Relaxed structures: Ga4As3Sb

In Ga4As3Sb, one Ga atom in 20 was replaced by Si or Pb. All runs used one cell of 40 atoms, in which the atoms and the lattice relaxed.

Si substituting for Ga in Ga4As3Sb (I-42m), 1 in 20, relaxed in r2SCAN:
40
Lattice="8.6947 -2.8986 -5.7809 -8.6985 2.8949 -5.7848 2.9035 8.7003 5.7866" pbc="T T T"
As 2.898 0 -8.668
As -0.001 2.897 -8.668
Ga -4.26 1.521 -7.254
Ga 1.518 1.518 -7.274
Ga -1.504 4.289 -7.268
Sb 5.762 -0.006 -5.764
As -2.87 2.899 -5.767
As 2.901 2.9 -5.785
Sb 0.017 5.802 -5.762
Ga 7.32 -1.492 -4.29
Ga -1.515 1.484 -4.272
Ga 4.273 1.549 -4.268
Ga -4.277 4.252 -4.288
Ga 1.547 4.279 -4.278
Ga -1.519 7.317 -4.284
Ga 4.314 7.329 -4.299
As 2.867 0.027 -2.856
As 0.028 2.868 -2.855
As 5.806 2.904 -2.879
As -2.898 5.785 -2.906
As 2.9 5.826 -2.906
As 0.002 8.708 -2.907
Si 1.384 1.383 -1.495
Ga -1.401 4.41 -1.467
Ga 4.413 4.435 -1.52
Ga 10.223 4.406 -1.52
Ga -4.408 7.167 -1.503
Ga 1.37 7.187 -1.503
Ga 7.164 7.167 -1.483
As 0.028 0.03 -0.046
Sb 2.884 2.881 -0.021
As -0.007 5.803 -0.008
As 5.781 5.794 0.02
Sb -2.89 8.689 -0.011
Sb 2.897 8.695 -0.007
Ga 1.351 4.412 1.485
Ga -1.38 7.178 1.497
Ga 4.389 7.18 1.504
As 2.899 5.771 2.877
As -0.009 8.691 2.902

Si substituting for Ga in Ga4As3Sb (I-42m), 1 in 20, relaxed in PBEsol:
40
Lattice="8.677 -2.8927 -5.768 -8.6811 2.8887 -5.7721 2.898 8.683 5.7741" pbc="T T T"
As 2.892 -0.001 -8.649
As -0.001 2.891 -8.648
Ga 1.516 1.515 -7.259
Ga -1.499 4.282 -7.252
Ga -4.25 1.521 -7.238
As -2.861 2.893 -5.754
As 2.894 2.894 -5.772
Sb 5.746 -0.007 -5.75
Sb 0.018 5.79 -5.747
Ga 7.307 -1.489 -4.282
Ga -1.511 1.479 -4.26
Ga 4.261 1.548 -4.255
Ga -4.268 4.242 -4.28
Ga 1.544 4.268 -4.265
Ga -1.517 7.302 -4.273
Ga 4.305 7.316 -4.292
As 5.794 2.9 -2.871
As -2.891 5.771 -2.9
As 2.893 5.819 -2.901
As 0.001 8.694 -2.902
As 2.862 0.026 -2.849
As 0.027 2.862 -2.848
Si 1.382 1.381 -1.49
Ga -1.4 4.397 -1.463
Ga 4.403 4.431 -1.518
Ga 10.205 4.395 -1.518
Ga -4.398 7.149 -1.5
Ga 1.365 7.174 -1.501
Ga 7.147 7.151 -1.48
As 0.026 0.027 -0.047
Sb 2.881 2.878 -0.022
As -0.008 5.792 -0.009
As 5.768 5.783 0.022
Sb -2.883 8.67 -0.012
Sb 2.891 8.677 -0.008
Ga 1.347 4.403 1.48
Ga -1.376 7.163 1.494
Ga 4.381 7.167 1.503
As 2.895 5.755 2.87
As -0.009 8.672 2.897

Pb substituting for Ga in Ga4As3Sb (I-42m), 1 in 20, relaxed in r2SCAN:
40
Lattice="8.7645 -2.9332 -5.8283 -8.7489 2.9482 -5.8125 2.884 8.7332 5.8052" pbc="T T T"
As 2.924 0.002 -8.711
As 0.005 2.925 -8.713
Ga -4.281 1.481 -7.317
Ga 1.533 1.533 -7.32
Ga -1.542 4.304 -7.332
Sb 5.903 -0.016 -5.866
As -2.96 2.937 -5.852
Sb -0.038 5.852 -5.855
Sb 0.016 0.019 -5.805
As 2.922 2.916 -5.829
As 2.769 8.616 -5.656
Ga 4.376 1.514 -4.398
Ga -1.571 1.563 -4.371
Ga 1.536 4.362 -4.384
Ga 7.33 -1.542 -4.258
Ga -4.298 4.303 -4.276
Ga 4.29 7.301 -4.258
Ga -1.544 7.366 -4.321
As 3.107 -0.16 -3.077
As -0.145 3.116 -3.072
As 5.845 2.883 -2.938
As 2.913 5.78 -2.875
As -2.957 5.885 -2.898
As -0.011 8.702 -2.884
Pb 1.362 1.36 -1.563
Ga 4.475 4.401 -1.525
Ga 10.217 4.43 -1.53
Ga -1.419 4.529 -1.516
Ga 1.4 7.198 -1.495
Ga 7.214 7.216 -1.523
Ga -4.488 7.262 -1.506
As -0.006 5.846 0.012
As 5.844 5.8 -0.043
Sb -2.96 8.76 0.011
Sb 3.004 3.007 0.128
Ga 4.428 7.163 1.436
Ga 1.356 4.474 1.544
Ga -1.41 7.237 1.496
As 2.889 5.866 2.924
As -0.03 8.78 2.886

Pb substituting for Ga in Ga4As3Sb (I-42m), 1 in 20, relaxed in PBEsol:
40
Lattice="8.7388 -2.9135 -5.8114 -8.7295 2.9237 -5.8027 2.8976 8.7231 5.797" pbc="T T T"
As 2.912 0.004 -8.693
As 0.005 2.914 -8.695
Ga -4.281 1.476 -7.299
Ga 1.529 1.53 -7.304
Ga -1.535 4.289 -7.314
Sb 0.01 0.015 -5.801
Sb 5.879 -0.009 -5.848
As -2.948 2.922 -5.838
As 2.918 2.912 -5.819
Sb -0.03 5.832 -5.834
As 2.778 8.606 -5.66
Ga -1.569 1.541 -4.357
Ga 4.362 1.525 -4.378
Ga 1.546 4.348 -4.367
Ga -4.274 4.277 -4.26
Ga -1.53 7.347 -4.308
Ga 4.297 7.296 -4.25
Ga 7.31 -1.522 -4.248
As 3.073 -0.139 -3.063
As -0.127 3.082 -3.059
As 5.837 2.889 -2.928
As 2.912 5.782 -2.871
As -2.931 5.858 -2.893
As -0.004 8.69 -2.882
Pb 1.381 1.379 -1.528
Ga 4.479 4.415 -1.526
Ga 10.204 4.432 -1.526
Ga -1.402 4.506 -1.503
Ga -4.462 7.229 -1.504
Ga 1.402 7.191 -1.491
Ga 7.209 7.213 -1.513
As 0.005 5.834 0.011
As 5.843 5.804 -0.032
Sb -2.939 8.732 0.006
Sb 3.024 3.024 0.14
Ga 4.419 7.157 1.441
Ga 1.355 4.47 1.548
Ga -1.394 7.217 1.494
As 2.897 5.85 2.919
As -0.019 8.756 2.883
